Relaxed structures: Al4Pb

In Al4Pb, every Al atom was replaced by Ga or Sn. Each began in the structure of Al4Pb, and the atoms and the lattice relaxed within its symmetry.

Al4Pb (I4/m), relaxed in PBEsol+D3(BJ) (VASP):
{"group": "I4/m", "cell": {"a": 6.693, "c": 4.236}, "sites": [["Al", "8h", 0.0849, 0.6887, 0.5], ["Pb", "2a", 0, 0, 0]]}

Al4Pb (I4/m), relaxed in SOGGA (VASP):
{"group": "I4/m", "cell": {"a": 6.742, "c": 4.257}, "sites": [["Al", "8h", 0.0866, 0.689, 0.5], ["Pb", "2a", 0, 0, 0]]}

Al4Pb (I4/m), relaxed in optB88-vdW (CP2K):
{"group": "I4/m", "cell": {"a": 6.949, "c": 4.437}, "sites": [["Al", "8h", 0.0697, 0.688, 0.5], ["Pb", "2a", 0, 0, 0]]}

Ga4Pb (I4/m), relaxed in PBEsol (our DFT code):
{"group": "I4/m", "cell": {"a": 7.949, "c": 3.222}, "sites": [["Ga", "8h", 0.1325, 0.6601, 0.5], ["Pb", "2a", 0, 0, 0]]}

Ga4Pb (I4/m), relaxed in PBEsol+D3(BJ) (VASP):
{"group": "I4/m", "cell": {"a": 7.835, "c": 3.156}, "sites": [["Ga", "8h", 0.1329, 0.6598, 0.5], ["Pb", "2a", 0, 0, 0]]}

Ga4Pb (I4/m), relaxed in HSE06 (our DFT code):
{"group": "I4/m", "cell": {"a": 8.162, "c": 3.156}, "sites": [["Ga", "8h", 0.1352, 0.6581, 0.5], ["Pb", "2a", 0, 0, 0]]}

Ga4Pb (I4/m), relaxed in optB88-vdW (CP2K):
{"group": "I4/m", "cell": {"a": 8.228, "c": 3.381}, "sites": [["Ga", "8h", 0.1313, 0.6632, 0.5], ["Pb", "2a", 0, 0, 0]]}

Sn4Pb (I4/m), relaxed in PBEsol+D3(BJ) (VASP):
{"group": "I4/m", "cell": {"a": 7.473, "c": 4.663}, "sites": [["Pb", "2a", 0, 0, 0], ["Sn", "8h", 0.0988, 0.6961, 0.5]]}

Sn4Pb (I4/m), relaxed in SOGGA (VASP):
{"group": "I4/m", "cell": {"a": 7.537, "c": 4.702}, "sites": [["Pb", "2a", 0, 0, 0], ["Sn", "8h", 0.0988, 0.6958, 0.5]]}

Sn4Pb (I4/m), relaxed in HSE06 (our DFT code):
{"group": "I4/m", "cell": {"a": 7.497, "c": 4.984}, "sites": [["Pb", "2a", 0, 0, 0], ["Sn", "8h", 0.094, 0.6971, 0.5]]}

Sn4Pb (I4/m), relaxed in optB88-vdW (CP2K):
{"group": "I4/m", "cell": {"a": 7.92, "c": 4.939}, "sites": [["Pb", "2a", 0, 0, 0], ["Sn", "8h", 0.0991, 0.6957, 0.5]]}

Ga4Pb (I4/m), held on the lattice of Al4Pb, relaxed in r2SCAN (our DFT code):
{"group": "I4/m", "cell": {"a": 6.788, "c": 4.251}, "sites": [["Ga", "8h", 0.083, 0.6873, 0.5], ["Pb", "2a", 0, 0, 0]]}

Ga4Pb (I4/m), held on the lattice of Al4Pb, relaxed in PBEsol (our DFT code):
{"group": "I4/m", "cell": {"a": 6.779, "c": 4.279}, "sites": [["Ga", "8h", 0.0864, 0.6886, 0.5], ["Pb", "2a", 0, 0, 0]]}

Ga4Pb (I4/m), held on the lattice of Al4Pb, relaxed in PBEsol+D3(BJ) (VASP):
{"group": "I4/m", "cell": {"a": 6.693, "c": 4.236}, "sites": [["Ga", "8h", 0.0853, 0.6891, 0.5], ["Pb", "2a", 0, 0, 0]]}

Ga4Pb (I4/m), held on the lattice of Al4Pb, relaxed in HSE06 (our DFT code):
{"group": "I4/m", "cell": {"a": 6.845, "c": 4.243}, "sites": [["Ga", "8h", 0.0894, 0.6886, 0.5], ["Pb", "2a", 0, 0, 0]]}

Ga4Pb (I4/m), held on the lattice of Al4Pb, relaxed in optB88-vdW (CP2K):
{"group": "I4/m", "cell": {"a": 6.952, "c": 4.435}, "sites": [["Ga", "8h", 0.0898, 0.6897, 0.5], ["Pb", "2a", 0, 0, 0]]}
